Computed properties of Rb2K3AgO2Te (Pmm2)

Rb2K3AgO2Te was modelled from Rb5AgO2Te (P4/mmm) by replacing 60% of the Rb by K in an ordered pattern.

r2SCAN: meta-GGA DFT (our DFT code), gave the structure
HSE06: hybrid DFT (VASP), relaxed for itself
PBEsol: plane-wave DFT (our DFT code), relaxed for itself

Computing times, on virtual CPUs of a shared AMD EPYC server
Method | k-points | One run
r2SCAN (our DFT code) | 5×5×3 | 64 s on 1 CPU
PBEsol (our DFT code) | 5×5×3 | 34 s on 1 CPU
r2SCAN (our DFT code, second run) | 5×5×3 | 36 s on 1 CPU
DD-r2SCANH (our DFT code) | 3×3×2 | 1.8 min on 1 CPU
HSE06 (VASP) | 3×3×2 | not given
One run is the wall time to compute the 9-atom cell from scratch, at fixed geometry with those k-points, plus any analysis of its bands, orbitals and charges, which differs between methods. One run of DD-r2SCANH (our DFT code) leaves out the run for its permittivity. Semilocal runs correct the energies, forces and stresses of HSE06 (VASP) for a coarse k-mesh, and a single run's time leaves them out.

Spin-orbit coupling is left out of the properties listed below, though the crystal holds Te. The HSE06 k-mesh is coarse, which can put its gap about 0.05 eV off.

Property | r2SCAN | HSE06 | PBEsol
Band gap (eV) | 1.70 | 2.57 | 1.45
Formation energy (eV/atom) | −1.131 | −1.018 | −1.001
Volume per atom (Å³) | 31.62 | 32.06 | 30.84
Mean static permittivity | 7.0 | n/a | 7.7
Bulk modulus (GPa) | n/a | n/a | 23
Harmonic-mean electron mass (m_e) | n/a | 0.580 | 0.536

In r2SCAN the valence edge is mainly O p. The hybrid DD-r2SCANH in our DFT code disagrees on the band gap, giving 3.71 eV. AK13 in the program VASP disagrees on the band gap, giving 3.57 eV.

At 0 K, r2SCAN finds no imaginary vibration at the zone centre. Its r2SCAN energy of mixing from Rb5AgO2Te and K5AgO2Te in the P4/mmm structure is +4 meV/atom.

The crystal is orthorhombic (Pmm2). Its primitive cell in POSCAR format:
Rb2K3AgO2Te
1.0
5.5234 0 0
0 5.3738 0
0 0 9.5877
O Rb K Ag Te
2 2 3 1 1
Direct
0 0 0.2884
0 0 0.7074
0 0 0.0011
0.5 0 0.7377
0 0.5 0.2581
0 0.5 0.7442
0.5 0 0.2593
0 0 0.4977
0.5 0.5 0.0062

K has 2 O at 2.70 to 2.78 and 2 Te at 3.62 to 3.73 Å.